Crystal record: Hf2Al (P-62m)

Hf2Al was derived from Ti2Al (P-62m) by replacing Ti by Hf.

r2SCAN: meta-GGA DFT (our DFT code), gave the structure
HSE06: hybrid DFT (our DFT code), relaxed for itself
PBEsol: plane-wave DFT (our DFT code), relaxed for itself
PET-MAD-S 1.6: machine-learned potential, relaxed for itself

Computing times, on virtual CPUs of a shared AMD EPYC server
Method | k-points | One run
r2SCAN (our DFT code) | 8×8×8 | 52 s on 1 CPU
r2SCAN (VASP) | 8×8×8 | not given
PBEsol (our DFT code) | 8×8×8 | 44 s on 1 CPU
r2SCAN+rVV10 (VASP) | 8×8×8 | not given
HSE06 (our DFT code) | 7×7×7 | 48 s on 6 CPUs
PET-MAD-S 1.6 | n/a | under 1 s on 1 CPU
One run is the wall time to compute the 6-atom cell from scratch, at fixed geometry with those k-points, plus any analysis of its bands, orbitals and charges, which differs between methods.

HSE06 tends to make a metal's bands too wide and its moments too large, so a GGA is often nearer to measurement. The density of states is a broadened average over interpolated bands, and can be 20% or more from the value at the Fermi level itself.

data_Hf2Al
_symmetry_space_group_name_H-M 'P-62m'
_symmetry_Int_Tables_number 189
_cell_length_a 5.434
_cell_length_b 5.434
_cell_length_c 4.745
_cell_angle_alpha 90
_cell_angle_beta 90
_cell_angle_gamma 120
loop_
_atom_site_label
_atom_site_fract_x
_atom_site_fract_y
_atom_site_fract_z
Al1 0.3333 0.6667 0
Hf1 0 0 0
Hf2 0 0.3732 0.5

Property | r2SCAN | HSE06 | PBEsol | PET-MAD-S 1.6
Formation energy (eV/atom) | −0.225 | −0.235 | −0.204 | −0.169
Volume per atom (Å³) | 20.22 | 20.50 | 19.79 | 20.57
Bulk modulus (GPa) | n/a | 113 | 113 | 97
Density of states at E_F (states/eV per atom) | 0.52 | 0.34 | 0.66 | n/a
Shear modulus (GPa) | n/a | 79 | 70 | 46
Debye temperature from elasticity (K) | n/a | 331 | 311 | 257

It has no band gap in r2SCAN, and the states at the Fermi level are mainly Hf d. It has none in HSE06 either.

A sample of this composition has been made, with a cell that fits I4/mcm (quoted by Maryskevych et al., 2023).

At 0 K, r2SCAN finds no imaginary vibration at the zone centre, though PET-MAD-S 1.6 finds a vibration that is very soft or unstable.